Relaxed structures: SrAu3Ga

In SrAu3Ga, a fraction x of the Au atoms was replaced by Pd. Every composition used one cell of 10 atoms with 6 of these sites, and the atoms and the lattice relaxed.

Sr2PdAu5Ga2 (P4mm), unstable to distortion according to a learned potential, relaxed in PBEsol (VASP):
{"group": "P4mm", "cell": {"a": 6.317, "c": 5.332}, "sites": [["Au", "1a", 0, 0, 0.8075], ["Au", "4d", 0.2528, 0.2528, 0.4947], ["Ga", "1a", 0, 0, 0.2664], ["Ga", "1b", 0.5, 0.5, 0.7447], ["Pd", "1b", 0.5, 0.5, 0.1925], ["Sr", "2c", 0, 0.5, 0.0051]]}

Sr2Pd3Au3Ga2 (C2/m), relaxed in PBEsol (VASP):
{"group": "C2/m", "cell": {"a": 8.482, "b": 8.293, "c": 5.69, "beta": 90.16}, "sites": [["Au", "2c", 0, 0, 0.5], ["Au", "4i", 0.246, 0.5, 0.8188], ["Ga", "4i", 0.2431, 0.5, 0.2561], ["Pd", "2d", 0, 0.5, 0.5], ["Pd", "4f", 0.25, 0.25, 0.5], ["Sr", "4g", 0, 0.2481, 0]]}

Sr2Pd5AuGa2 (P4mm), relaxed in PBEsol (VASP):
{"group": "P4mm", "cell": {"a": 5.976, "c": 5.46}, "sites": [["Au", "1b", 0.5, 0.5, 0.1875], ["Ga", "1a", 0, 0, 0.257], ["Ga", "1b", 0.5, 0.5, 0.7365], ["Pd", "1a", 0, 0, 0.8183], ["Pd", "4d", 0.2476, 0.2476, 0.5041], ["Sr", "2c", 0, 0.5, 0.9921]]}

SrPd3Ga (P4/nmm), relaxed in PBEsol (VASP):
{"group": "P4/nmm", "origin": 2, "cell": {"a": 6.003, "c": 5.337}, "sites": [["Ga", "2c", 0.25, 0.25, 0.2606], ["Pd", "2c", 0.25, 0.25, 0.8135], ["Pd", "4e", 0, 0, 0.5], ["Sr", "2a", 0.25, 0.75, 0]]}
